Relaxed structures: CaCO3

In CaCO3, every Ca atom was replaced by Mg, Sr, Ba or Pb. Each began in the structure of CaCO3, and the atoms and the lattice relaxed within its symmetry.

MgCO3 (Pnma), relaxed in PBE (Quantum ESPRESSO):
{"group": "Pnma", "cell": {"a": 5.948, "b": 7.654, "c": 4.385}, "sites": [["C", "4c", 0.1358, 0.25, 0.4953], ["Mg", "4a", 0, 0, 0], ["O", "4c", 0.0501, 0.25, 0.2257], ["O", "8d", 0.1834, 0.1035, 0.63]]}

SrCO3 (Pnma), unstable to distortion according to a learned potential, relaxed in PBE (Quantum ESPRESSO):
{"group": "Pnma", "cell": {"a": 7.13, "b": 8.988, "c": 4.637}, "sites": [["C", "4c", 0.1336, 0.25, 0.4711], ["O", "4c", 0.037, 0.25, 0.236], ["O", "8d", 0.1816, 0.1238, 0.5879], ["Sr", "4a", 0, 0, 0]]}

BaCO3 (Pnma), relaxed in PBE (Quantum ESPRESSO):
{"group": "Pnma", "cell": {"a": 7.673, "b": 9.492, "c": 4.746}, "sites": [["Ba", "4a", 0, 0, 0], ["C", "4c", 0.1296, 0.25, 0.4679], ["O", "4c", 0.0222, 0.25, 0.2583], ["O", "8d", 0.1822, 0.1303, 0.5725]]}

PbCO3 (Pnma), relaxed in PBE (Quantum ESPRESSO):
{"group": "Pnma", "cell": {"a": 7.208, "b": 9.091, "c": 4.721}, "sites": [["C", "4c", 0.1347, 0.25, 0.4746], ["O", "4c", 0.0388, 0.25, 0.2431], ["O", "8d", 0.1818, 0.125, 0.5891], ["Pb", "4a", 0, 0, 0]]}

PbCO3 (Pnma), held on the lattice of CaCO3, relaxed in PBE (Quantum ESPRESSO):
{"group": "Pnma", "cell": {"a": 6.668, "b": 8.506, "c": 4.535}, "sites": [["C", "4c", 0.0957, 0.25, 0.4807], ["O", "4c", 0.0464, 0.75, 0.7106], ["O", "8d", 0.1652, 0.118, 0.5765], ["Pb", "4a", 0, 0, 0]]}
